Computed properties of Hf3NbN4 (P-6m2)

The starting structure is that of HfN (P6_3/mmc), with 1/4 of the Hf replaced by Nb in one ordered arrangement.

r2SCAN: meta-GGA DFT (our DFT code), gave the structure
PBEsol: plane-wave DFT (our DFT code), relaxed for itself

Computing times, on virtual CPUs of a shared AMD EPYC server
Method | k-points | One run
r2SCAN (our DFT code) | 14×14×4 | 86 s on 1 CPU
PBEsol (our DFT code) | 14×14×4 | 54 s on 1 CPU
r2SCAN+SOC (our DFT code) | 14×14×4 | 2.6 min on 1 CPU
r2SCAN-L (VASP) | 14×14×4 | not given
HSE06 (our DFT code) | 11×11×3 | 42 s on 6 CPUs
HSE12s (our DFT code) | 11×11×3 | 42 s on 6 CPUs
PBEsol+DMFT (w2dynamics) | 18×18×6 | not given
One run is the wall time to compute the 8-atom cell from scratch, at fixed geometry with those k-points, plus any analysis of its bands, orbitals and charges, which differs between methods. DMFT's k-points and times are for primitive cells, which can have fewer atoms, and one run covers its bands and all the iterations of its loop.

The resistivity is only the part that phonons cause in a perfect, ordered crystal, by the Boltzmann equation with harmonic phonons and no thermal expansion. In tests, half of 74 compounds measured 1.1 to 2 times r2SCAN's value, or 1.2 to 2.1 times PBEsol's, in part from their defects. A quarter measured more, carbides often several times as much, and a few about a third less than was computed. Spin-orbit coupling is left out, and can matter with Hf: in tests with Ta, W, Re, Ir and Pt, leaving it out put the resistivity 4 to 36% low. The mean over directions is the inverse of the mean conductivity, and is near a polycrystal's value.

The crystal is hexagonal (P-6m2). Its primitive cell in POSCAR format:
Hf3NbN4
1.0
3.0962 0 0
-1.5481 2.6814 0
0 0 10.947
N Nb Hf
4 1 3
Direct
0.6667 0.3333 0.8782
0.6667 0.3333 0.1218
0.6667 0.3333 0.3756
0.6667 0.3333 0.6244
0 0 0
0.3333 0.6667 0.2518
0.3333 0.6667 0.7482
0 0 0.5

Formation energy (eV/atom): r2SCAN gives −1.695, PBEsol gives −1.691
Volume per atom (Å³): r2SCAN gives 11.36, PBEsol gives 11.16
Resistivity from phonons at 300 K (mean over directions), in μΩ cm: r2SCAN gives 56.4, PBEsol gives 34.0
Bulk modulus (GPa): PBEsol gives 292

It has no band gap in r2SCAN. It has none in HSE06 or HSE12s either. Local-orbital LDA in the program SIESTA disagrees on the formation energy, giving −2.232 eV/atom. Dynamical mean-field theory (PBEsol+DMFT in w2dynamics; U = 3.1 eV and J = 0.48 eV on Nb d; a static U of 6 eV on N p) describes the paramagnet at 600 K. Such results depend on U and J, and some true Mott insulators stay metals. The paramagnet is a Fermi liquid. It has a mass enhancement of 1.0 and no large unscreened d moment.

At 0 K, r2SCAN finds no imaginary vibration in a supercell of 400 atoms.